Relaxed structures: SrCu2GeS4

One point defect at a time was put into SrCu2GeS4: S vacancy (site 1 of 2); S interstitial; H interstitial. The perfect cell has 24 atoms. Its lattice was held, and the atoms relaxed.

A neutral S vacancy (site 1 of 2) in SrCu2GeS4 (P3221), 24-atom cell, relaxed in r2SCAN:
23
Lattice="6.1387 0 0 -3.0694 5.3163 0 0 0 15.2099" pbc="T T T"
Sr 4.772 2.363 0.047
S 1.694 2.51 0.741
Cu 2.375 0.397 1.339
S 4.408 0.556 2.48
Ge 2.201 3.806 2.52
S -1.717 4.072 2.555
Cu -0.851 2.26 3.797
S 1.355 2.714 4.252
Sr -0.267 5.316 5.157
S 4.465 2.635 5.95
Cu 2.283 3.076 6.394
S 1.274 1.279 7.457
S 1.462 4.799 7.664
Ge -0.978 1.75 7.974
Cu 2.591 0.021 8.662
Sr 1.713 2.918 9.959
S 3.11 0.034 10.835
Cu 4.453 1.566 11.778
S 3.403 3.457 12.506
S 0.382 1.73 12.575
Ge -1.369 5.231 12.589
Cu 1.492 3.403 13.808
S -0.001 5.074 14.343

A neutral S vacancy (site 1 of 2) in SrCu2GeS4 (P3221), 24-atom cell, relaxed in PBEsol:
23
Lattice="6.0847 0 0 -3.0424 5.2695 0 0 0 15.0651" pbc="T T T"
Sr 4.716 2.358 0.042
S 1.649 2.456 0.724
Cu 2.374 0.382 1.312
S 4.356 0.569 2.471
Ge 2.17 3.762 2.498
S -1.688 4.036 2.527
Cu -0.858 2.257 3.757
S 1.326 2.654 4.233
Sr -0.254 5.268 5.114
S 4.41 2.637 5.881
Cu 2.242 3.03 6.331
S 1.248 1.262 7.39
S 1.452 4.745 7.586
Ge -1.005 1.759 7.917
Cu 2.574 0.015 8.573
Sr 1.745 2.887 9.857
S 3.13 0.017 10.717
Cu 4.406 1.57 11.669
S 0.385 1.747 12.424
S 3.364 3.422 12.408
Ge -1.335 5.195 12.468
Cu 1.465 3.354 13.683
S 0.042 5.045 14.228

A neutral S interstitial in SrCu2GeS4 (P3221), 24-atom cell, relaxed in r2SCAN:
25
Lattice="6.1387 0 0 -3.0694 5.3163 0 0 0 15.2099" pbc="T T T"
S 1.703 2.523 0.869
Cu 2.319 0.372 1.301
S 4.415 0.475 2.226
S -1.545 3.84 2.429
Ge 2.35 3.827 2.701
Cu -0.803 1.864 3.751
S 1.339 2.505 4.238
S 2.74 5.188 4.865
Sr -0.34 5.26 5.039
S 4.401 2.671 5.887
Cu 2.21 3.349 6.26
S 1.389 1.417 7.615
Ge -0.848 1.576 7.61
S 1.336 4.843 7.805
Cu -0.748 5.007 8.799
S -1.411 2.873 9.34
Sr 1.69 3.008 10.194
S 3.117 0.242 10.931
Cu 4.607 1.898 11.468
S 3.442 3.564 12.626
Ge 1.74 0.012 12.66
S 0.408 1.802 12.688
Cu 1.566 3.423 13.956
S 0.04 5.091 14.388
Sr 4.776 2.321 15.095

A neutral S interstitial in SrCu2GeS4 (P3221), 24-atom cell, relaxed in PBEsol:
25
Lattice="6.0847 0 0 -3.0424 5.2695 0 0 0 15.0651" pbc="T T T"
S 1.658 2.489 0.858
Cu 2.307 0.376 1.297
S 4.372 0.505 2.22
S -1.514 3.814 2.403
Ge 2.325 3.799 2.682
Cu -0.827 1.892 3.744
S 1.316 2.466 4.219
S 2.729 5.156 4.85
Sr -0.309 5.217 4.981
S 4.352 2.683 5.8
Cu 2.178 3.284 6.21
S 1.411 1.397 7.542
Ge -0.833 1.547 7.507
S 1.319 4.766 7.722
Cu -0.728 4.948 8.71
S -1.418 2.852 9.244
Sr 1.669 2.96 10.094
S 3.121 0.228 10.805
Cu 4.558 1.899 11.346
Ge 1.735 0.01 12.539
S 3.397 3.515 12.509
S 0.391 1.802 12.559
Cu 1.54 3.376 13.821
S 0.067 5.052 14.275
Sr 4.725 2.312 14.95

A neutral H interstitial in SrCu2GeS4 (P3221), 24-atom cell, spin-polarized, relaxed in r2SCAN:
25
Lattice="6.1387 0 0 -3.0694 5.3163 0 0 0 15.2099" pbc="T T T"
S 1.657 2.456 0.74
Cu 2.302 0.344 1.326
S 4.404 0.507 2.434
Ge 2.198 3.765 2.452
S -1.729 3.985 2.489
Cu -0.597 1.399 4.221
S 1.342 2.74 4.24
Sr -0.512 5.31 5.052
H 2.873 5.31 5.054
S 4.411 2.563 5.863
Cu 2.472 3.903 5.883
S 1.34 1.319 7.614
Ge -0.872 1.539 7.651
S 1.334 4.796 7.67
Cu -0.768 4.959 8.778
S -1.413 2.847 9.364
Sr 1.699 2.965 10.124
S 3.137 0.2 10.915
Cu 4.604 1.855 11.477
S 3.473 3.535 12.633
S 0.404 1.769 12.681
Ge -1.306 5.31 12.657
Cu 1.535 3.448 13.837
S 0.068 5.103 14.399
Sr 4.768 2.339 15.189

A neutral H interstitial in SrCu2GeS4 (P3221), 24-atom cell, spin-polarized, relaxed in PBEsol (doubtful):
25
Lattice="6.0847 0 0 -3.0424 5.2695 0 0 0 15.0651" pbc="T T T"
S 1.621 2.403 0.726
Cu 2.313 0.335 1.343
S 4.379 0.546 2.402
Ge 2.171 3.737 2.431
S -1.688 3.926 2.462
Cu -0.606 1.394 4.194
S 1.291 2.721 4.224
Sr -0.522 5.263 5.004
H 2.881 5.263 5.004
S 4.333 2.535 5.783
Cu 2.436 3.862 5.813
S 1.354 1.331 7.545
Ge -0.871 1.519 7.577
S 1.337 4.71 7.606
Cu -0.729 4.921 8.665
S -1.421 2.854 9.281
Sr 1.672 2.924 10.039
S 3.138 0.198 10.785
Cu 4.555 1.859 11.358
S 3.427 3.49 12.518
Ge -1.281 5.263 12.536
S 0.385 1.767 12.554
Cu 1.513 3.398 13.715
S 0.095 5.059 14.287
Sr 4.714 2.333 15.034
